Orthorhombic Sb7GaP4As4 from first principles

Sb7GaP4As4 was derived from In7GaP4As4 (Pmm2; itself made from In2PAs by substitution) by replacing In by Sb.

How was it computed?
Structure relaxed by PBE in the program VASP. Relaxed separately: the machine-learned potential PET-OMAD-S.

Computing times, on virtual CPUs of a shared server
Method | k-points | One run
PBE (VASP) | 4×4×5 | 3.6 min on 2 CPUs
HSE06 (VASP) | 2×2×3 | 6.1 min on 8 CPUs
PET-OMAD-S | n/a | under 1 s on 1 CPU
One run is the wall time to compute the 16-atom cell from scratch, at fixed geometry with those k-points, plus any analysis of its bands, orbitals and charges, which differs between methods.

The cell's proportions changed by 83% as it relaxed. A machine-learned potential finds that this structure, once disturbed, distorts and gains at least 9 meV per atom. The density of states is a broadened average over interpolated bands, and can be 20% or more from the value at the Fermi level itself. The formation energy's elemental references include orthorhombic P.

Where are the atoms?
data_Sb7GaP4As4
_symmetry_space_group_name_H-M 'Pmm2'
_symmetry_Int_Tables_number 25
_cell_length_a 7.932
_cell_length_b 11.345
_cell_length_c 4.385
_cell_angle_alpha 90
_cell_angle_beta 90
_cell_angle_gamma 90
loop_
_atom_site_label
_atom_site_fract_x
_atom_site_fract_y
_atom_site_fract_z
P1 0.2527 0 0.4269
P2 0.2465 0.5 0.4333
Ga1 0.5 0.5 0.7494
As1 0 0.2512 0.9221
As2 0.5 0.2708 0.9198
Sb1 0 0 0.8162
Sb2 0.2508 0.256 0.3442
Sb3 0 0.5 0.8303
Sb4 0.5 0 0.8233

What does the calculation predict?
Property | PBE | PET-OMAD-S
Formation energy (eV/atom) | 0.049 | 0.037
Volume per atom (Å³) | 24.66 | 23.09
Density of states within 0.4 eV of E_F (states/eV per atom) | 0.25 | n/a

It has no band gap in PBE. With 5×5×7 k-points in place of 4×4×5, PBE gives a density of states within 0.4 eV of E_F of 0.27 states/eV per atom.

What is known of its stability?
At 0 K, PET-OMAD-S finds it unstable against strain. In PBE it is unstable against its elements.